Relaxed structures: Mo9Pt2Ag

In Mo9Pt2Ag, one Mo atom in 18 (site 2 of 4) was replaced by Nb or W. All runs used one cell of 24 atoms, in which the atoms and the lattice relaxed.

Mo9Pt2Ag (P2/m), relaxed in HSE06:
{"group": "P2/m", "cell": {"a": 5.575, "b": 3.928, "c": 8.814, "beta": 108.43}, "sites": [["Ag", "1a", 0, 0, 0], ["Mo", "1d", 0.5, 0, 0], ["Mo", "1f", 0, 0.5, 0.5], ["Mo", "1h", 0.5, 0.5, 0.5], ["Mo", "2m", 0.1673, 0, 0.3351], ["Mo", "2n", 0.1668, 0.5, 0.8311], ["Mo", "2n", 0.3356, 0.5, 0.1689], ["Pt", "2m", 0.3333, 0, 0.666]]}

Mo9Pt2Ag (P2/m), relaxed in HISS:
{"group": "P2/m", "cell": {"a": 5.561, "b": 3.924, "c": 8.789, "beta": 108.44}, "sites": [["Ag", "1a", 0, 0, 0], ["Mo", "1d", 0.5, 0, 0], ["Mo", "1f", 0, 0.5, 0.5], ["Mo", "1h", 0.5, 0.5, 0.5], ["Mo", "2m", 0.1671, 0, 0.335], ["Mo", "2n", 0.1671, 0.5, 0.8314], ["Mo", "2n", 0.3355, 0.5, 0.1688], ["Pt", "2m", 0.3331, 0, 0.6656]]}

Nb substituting for Mo (site 2 of 4) in Mo9Pt2Ag (P2/m), 1 in 18, relaxed in r2SCAN:
24
Lattice="5.6135 0.0148 3.9507 -5.6135 -0.0148 3.9507 2.7845 -8.4253 0" pbc="T T T"
Mo 1.378 -7.008 1.975
Mo 4.173 -7.017 1.975
Mo 1.387 -4.201 1.975
Mo -1.413 -1.443 1.975
Mo 1.424 -1.408 1.975
Pt 0.003 -5.609 3.943
Mo 2.827 -5.584 3.894
Mo -0.006 -2.826 3.899
Pt 2.803 -2.809 3.944
Mo -2.842 -0.026 3.903
Ag 5.596 0.009 3.95
Mo -2.787 -5.598 4.008
Pt 5.617 -5.595 3.959
Pt -2.811 -2.824 3.957
Mo 5.607 -2.811 4.003
Ag -0.018 -0.006 3.952
Mo 2.772 -0.011 3.998
Nb 1.368 -6.989 5.926
Mo 4.22 -6.984 5.926
Mo -1.379 -4.218 5.926
Mo 1.394 -4.162 5.926
Mo 4.171 -4.215 5.926
Mo -1.406 -1.47 5.926
Mo 1.383 -1.432 5.926

Nb substituting for Mo (site 2 of 4) in Mo9Pt2Ag (P2/m), 1 in 18, relaxed in PBEsol:
24
Lattice="5.5758 0.0094 3.9289 -5.5758 -0.0094 3.9289 2.7738 -8.3709 0" pbc="T T T"
Mo 1.374 -6.964 1.964
Mo 4.158 -6.971 1.964
Mo 1.378 -4.173 1.964
Mo -1.402 -1.43 1.964
Mo 1.421 -1.398 1.964
Pt 0 -5.57 3.919
Mo 2.804 -5.552 3.877
Pt 5.576 -5.56 3.939
Pt -2.792 -2.803 3.934
Mo -0.006 -2.804 3.881
Pt 2.784 -2.793 3.923
Mo -2.812 -0.021 3.89
Ag -0.01 -0.006 3.926
Ag 5.566 0.003 3.932
Mo -2.772 -5.562 3.981
Mo 5.57 -2.795 3.977
Mo 2.763 -0.011 3.967
Nb 1.371 -6.945 5.893
Mo 4.201 -6.948 5.893
Mo -1.373 -4.19 5.893
Mo 4.141 -4.195 5.893
Mo 1.382 -4.137 5.893
Mo -1.392 -1.456 5.893
Mo 1.383 -1.418 5.893

Nb substituting for Mo (site 2 of 4) in Mo9Pt2Ag (P2/m), 1 in 18, relaxed in HSE06:
24
Lattice="5.5914 0.0181 3.9295 -5.5914 -0.0181 3.9295 2.7685 -8.3922 0" pbc="T T T"
Mo 1.368 -6.98 1.965
Mo 4.146 -6.994 1.965
Mo 1.379 -4.186 1.965
Mo -1.414 -1.439 1.965
Mo 1.408 -1.409 1.965
Pt 0.014 -5.59 3.926
Mo 2.828 -5.557 3.86
Pt 5.605 -5.572 3.933
Pt -2.802 -2.815 3.939
Mo -0.009 -2.818 3.867
Pt 2.789 -2.797 3.92
Mo -2.844 -0.03 3.875
Ag -0.027 -0.005 3.935
Ag 5.564 0.013 3.924
Mo -2.764 -5.575 3.999
Mo 5.582 -2.8 3.992
Mo 2.747 -0.011 3.984
Nb 1.356 -6.954 5.894
Mo 4.203 -6.949 5.894
Mo -1.367 -4.2 5.894
Mo 4.156 -4.191 5.894
Mo 1.392 -4.139 5.894
Mo -1.404 -1.472 5.894
Mo 1.369 -1.433 5.894

Nb substituting for Mo (site 2 of 4) in Mo9Pt2Ag (P2/m), 1 in 18, relaxed in HISS:
24
Lattice="5.5781 0.025 3.9253 -5.5781 -0.025 3.9253 2.7515 -8.366 0" pbc="T T T"
Mo 1.358 -6.956 1.963
Mo 4.118 -6.981 1.963
Mo -1.411 -4.178 1.963
Mo 1.377 -4.173 1.963
Mo -1.418 -1.432 1.963
Mo 1.376 -1.415 1.963
Pt 0.028 -5.576 3.926
Pt 5.606 -5.551 3.925
Mo 2.839 -5.536 3.856
Pt -2.796 -2.814 3.937
Mo -0.011 -2.809 3.879
Pt 2.782 -2.789 3.914
Mo -2.86 -0.037 3.862
Ag -0.044 -0.004 3.94
Ag 5.534 0.021 3.911
Mo -2.739 -5.561 3.994
Mo 5.567 -2.784 3.972
Mo 2.718 -0.012 3.988
Nb 1.332 -6.931 5.888
Mo 4.183 -6.919 5.888
Mo -1.361 -4.192 5.888
Mo 1.407 -4.131 5.888
Mo -1.426 -1.465 5.888
Mo 1.355 -1.433 5.888

W substituting for Mo (site 2 of 4) in Mo9Pt2Ag (P2/m), 1 in 18, relaxed in r2SCAN:
24
Lattice="5.5997 0 3.9507 -5.5997 0 3.9507 2.7998 -8.4027 0" pbc="T T T"
Mo 1.391 -6.986 1.975
Mo 4.201 -6.988 1.975
Mo -1.396 -4.197 1.975
Mo 1.4 -4.204 1.975
Mo -1.408 -1.418 1.975
Mo 1.402 -1.422 1.975
Mo 2.805 -5.587 3.948
Pt 5.604 -5.598 3.948
Mo 0.001 -2.815 3.946
Pt 2.801 -2.806 3.949
Ag 5.597 0 3.95
Mo -2.794 -5.587 3.953
Pt 0.004 -5.598 3.953
Pt -2.799 -2.806 3.953
Mo 5.6 -2.815 3.956
Mo -2.804 -0.002 3.951
Ag -0.003 0 3.952
Mo 2.795 -0.002 3.95
W 1.389 -6.98 5.926
Mo 4.205 -6.981 5.926
Mo -1.397 -4.2 5.926
Mo 1.404 -4.195 5.926
Mo -1.407 -1.417 5.926
Mo 1.407 -1.42 5.926

W substituting for Mo (site 2 of 4) in Mo9Pt2Ag (P2/m), 1 in 18, relaxed in PBEsol:
24
Lattice="5.5638 -0.0012 3.9274 -5.5638 0.0012 3.9274 2.7837 -8.3537 0" pbc="T T T"
Mo 1.381 -6.947 1.964
Mo 4.175 -6.948 1.964
Mo -1.386 -4.172 1.964
Mo 1.391 -4.178 1.964
Mo -1.397 -1.411 1.964
Mo 1.397 -1.411 1.964
Mo -2.777 -5.554 3.933
Pt 0.003 -5.564 3.929
Mo 2.787 -5.556 3.922
Pt 5.567 -5.565 3.926
Pt -2.779 -2.789 3.929
Mo 0.004 -2.797 3.923
Pt 2.785 -2.79 3.926
Mo 5.567 -2.798 3.931
Mo -2.787 -0.002 3.924
Ag -0.003 -0.001 3.927
Mo 2.777 -0.003 3.931
Ag 5.561 -0.002 3.927
W 1.379 -6.943 5.891
Mo 4.179 -6.94 5.891
Mo -1.386 -4.174 5.891
Mo 1.397 -4.173 5.891
Mo -1.398 -1.408 5.891
Mo 1.399 -1.411 5.891

W substituting for Mo (site 2 of 4) in Mo9Pt2Ag (P2/m), 1 in 18, relaxed in HSE06:
24
Lattice="5.5781 0.0012 3.9293 -5.5781 -0.0012 3.9293 2.7872 -8.3656 0" pbc="T T T"
Mo 1.385 -6.953 1.965
Mo 4.182 -6.959 1.965
Mo -1.392 -4.179 1.965
Mo 1.391 -4.183 1.965
Mo -1.401 -1.416 1.965
Mo 1.396 -1.416 1.965
Mo -2.781 -5.561 3.937
Pt 0.006 -5.574 3.932
Mo 2.797 -5.56 3.922
Pt 5.584 -5.572 3.926
Pt -2.79 -2.795 3.932
Mo -0.002 -2.804 3.923
Pt 2.788 -2.794 3.927
Mo 5.576 -2.802 3.936
Mo -2.795 -0.004 3.925
Ag -0.004 0 3.931
Mo 2.783 -0.003 3.934
Ag 5.574 0.001 3.928
W 1.381 -6.947 5.894
Mo 4.189 -6.947 5.894
Mo -1.392 -4.183 5.894
Mo 1.398 -4.173 5.894
Mo -1.403 -1.415 5.894
Mo 1.4 -1.415 5.894

W substituting for Mo (site 2 of 4) in Mo9Pt2Ag (P2/m), 1 in 18, relaxed in HISS:
24
Lattice="5.5643 0.0036 3.9229 -5.5643 -0.0036 3.9229 2.7767 -8.3429 0" pbc="T T T"
Mo 1.38 -6.935 1.961
Mo 4.168 -6.946 1.961
Mo -1.387 -4.167 1.961
Mo 1.383 -4.17 1.961
Mo 4.172 -4.173 1.961
Mo -1.396 -1.413 1.961
Mo 1.389 -1.412 1.961
Pt 0.007 -5.557 3.928
Pt 5.572 -5.554 3.918
Mo -2.774 -5.549 3.931
Mo 2.791 -5.545 3.914
Pt -2.785 -2.792 3.925
Mo -0.004 -2.796 3.921
Pt 2.779 -2.788 3.92
Mo 5.56 -2.792 3.925
Mo -2.79 -0.006 3.916
Ag -0.006 0 3.927
Mo 2.775 -0.002 3.93
Ag 5.558 0.004 3.919
W 1.373 -6.927 5.884
Mo 4.175 -6.927 5.884
Mo 1.396 -4.161 5.884
Mo -1.403 -1.411 5.884
Mo 1.397 -1.409 5.884
